Cubic ErCu4Zn from first principles

This crystal was built from ScCu4Al (F-43m) by replacing Al by Zn, then replacing Sc by Er.

Method
PBEsol: plane-wave DFT (our DFT code), gave the structure
HSE06: hybrid DFT (our DFT code), relaxed for itself
PET-OMat-S: machine-learned potential, relaxed for itself

Computing times, on virtual CPUs of a shared AMD EPYC server
Method | k-points | One run
PBEsol (our DFT code) | 10×10×10 | 3.3 min on 1 CPU
r2SCAN (VASP) | 10×10×10 | not given
OFR2 (VASP) | 10×10×10 | not given
HISS (our DFT code) | 8×8×8 | 3 min on 16 CPUs
HSE06 (our DFT code) | 8×8×8 | 1.8 min on 16 CPUs
PET-OMat-S | n/a | under 1 s on 1 CPU
One run is the wall time to compute the 6-atom cell from scratch, at fixed geometry with those k-points, plus any analysis of its bands, orbitals and charges, which differs between methods.

PBEsol: Without U the 4f levels lie too near the Fermi level. HSE06: An open 4f shell can settle in one of several states, which need not be the lowest. HSE06 tends to make a metal's bands too wide and its moments too large, so a GGA is often nearer to measurement. The density of states is a broadened average over interpolated bands, and can be 20% or more from the value at the Fermi level itself. Bulk ErCu4Zn was computed with parallel spins. At its relaxed geometry under PBEsol, the lower of two antiparallel starts ends within 15 meV per magnetic atom, so the true order is left open. A review of the runs doubts the density of states, spin moment per atom and formation energy from r2SCAN (VASP), as the run may have ended in a false, metastable or unconverged electronic or spin state.

Structure
The crystal is cubic, F-43m (No. 216), with a = 6.974 Å. Its sites are Zn 4c (1/4, 1/4, 1/4); Er 4a (0, 0, 0); Cu 16e (0.124, 0.124, 0.624).

Properties
Property | Method and value
Formation energy (eV/atom) | PBEsol gives −0.220, PET-OMat-S gives −0.247
Spin moment per atom (μB) | PBEsol gives 0.44, HSE06 gives 0.51
Volume per atom (Å³) | PBEsol gives 14.13, HSE06 gives 14.89, PET-OMat-S gives 14.63
Bulk modulus (GPa) | PET-OMat-S gives 102
Density of states at E_F (states/eV per atom) | PBEsol gives 1.27, HSE06 gives 0.37

It has no band gap in PBEsol, and the states at the Fermi level are mainly Er f. It has none in HISS or HSE06 either. All-electron LDA in the program FLEUR disagrees on the density of states at E_F, giving 3.11 states/eV per atom. r2SCAN in the program VASP disagrees on the density of states at E_F, giving 1.60 states/eV per atom.

Stability
At 0 K, PET-OMat-S finds no imaginary vibration in a supercell of 48 atoms.